Relaxed structures: Al2NAs

In Al2NAs, one N atom in 9 was replaced by C or Si. All runs used one cell of 36 atoms, in which the atoms and the lattice relaxed.

C substituting for N in Al2NAs (P3m1), 1 in 9, relaxed in r2SCAN (VASP):
{"group": "R3m", "cell": {"a": 10.517, "c": 17.911}, "sites": [["Al", "3a", 0, 0, 0.2591], ["Al", "3a", 0, 0, 0.5911], ["Al", "3a", 0, 0, 0.9247], ["Al", "9b", 0.1096, 0.5548, 0.7929], ["Al", "9b", 0.1099, 0.2199, 0.7913], ["Al", "9b", 0.1106, 0.5553, 0.1263], ["Al", "18c", 0.0008, 0.3354, 0.5909], ["As", "9b", 0.1095, 0.5547, 0.3202], ["As", "9b", 0.1099, 0.5549, 0.9891], ["As", "9b", 0.1108, 0.2216, 0.9905], ["C", "3a", 0, 0, 0.8164], ["N", "3a", 0, 0, 0.1535], ["N", "3a", 0, 0, 0.4855], ["N", "18c", 0.0008, 0.3362, 0.8189]]}

C substituting for N in Al2NAs (P3m1), 1 in 9, relaxed in PBEsol (VASP):
{"group": "R3m", "cell": {"a": 10.481, "c": 18.022}, "sites": [["Al", "3a", 0, 0, 0.2583], ["Al", "3a", 0, 0, 0.5903], ["Al", "3a", 0, 0, 0.9236], ["Al", "9b", 0.1102, 0.5551, 0.7937], ["Al", "9b", 0.1105, 0.2209, 0.792], ["Al", "9b", 0.1105, 0.5552, 0.1272], ["Al", "18c", 0.0008, 0.3358, 0.59], ["As", "9b", 0.1092, 0.5546, 0.3208], ["As", "9b", 0.1097, 0.5549, 0.9898], ["As", "9b", 0.1106, 0.2212, 0.9913], ["C", "3a", 0, 0, 0.8157], ["N", "3a", 0, 0, 0.1529], ["N", "3a", 0, 0, 0.485], ["N", "18c", 0.0012, 0.3361, 0.8183]]}

Si substituting for N in Al2NAs (P3m1), 1 in 9, relaxed in r2SCAN (VASP):
{"group": "R3m", "cell": {"a": 10.712, "c": 17.971}, "sites": [["Al", "3a", 0, 0, 0.2689], ["Al", "3a", 0, 0, 0.5967], ["Al", "3a", 0, 0, 0.9257], ["Al", "9b", 0.0745, 0.5373, 0.7863], ["Al", "9b", 0.1093, 0.2186, 0.4614], ["Al", "9b", 0.1105, 0.2209, 0.7958], ["Al", "18c", 0.007, 0.3349, 0.2569], ["As", "9b", 0.1044, 0.5522, 0.6462], ["As", "9b", 0.1075, 0.5538, 0.9932], ["As", "9b", 0.1076, 0.5538, 0.3248], ["N", "3a", 0, 0, 0.4901], ["N", "3a", 0, 0, 0.8201], ["N", "18c", 0.0029, 0.3195, 0.4858], ["Si", "3a", 0, 0, 0.1389]]}

Si substituting for N in Al2NAs (P3m1), 1 in 9, relaxed in PBEsol (VASP):
{"group": "R3m", "cell": {"a": 10.681, "c": 18.045}, "sites": [["Al", "3a", 0, 0, 0.2658], ["Al", "3a", 0, 0, 0.5965], ["Al", "3a", 0, 0, 0.9257], ["Al", "9b", 0.0728, 0.5364, 0.7865], ["Al", "9b", 0.1092, 0.2183, 0.4621], ["Al", "9b", 0.1108, 0.2217, 0.7969], ["Al", "18c", 0.0076, 0.3348, 0.2564], ["As", "9b", 0.1038, 0.5519, 0.6473], ["As", "9b", 0.1073, 0.5536, 0.3254], ["As", "9b", 0.109, 0.5545, 0.9938], ["N", "3a", 0, 0, 0.4898], ["N", "3a", 0, 0, 0.8202], ["N", "18c", 0.0036, 0.3209, 0.4854], ["Si", "3a", 0, 0, 0.1355]]}
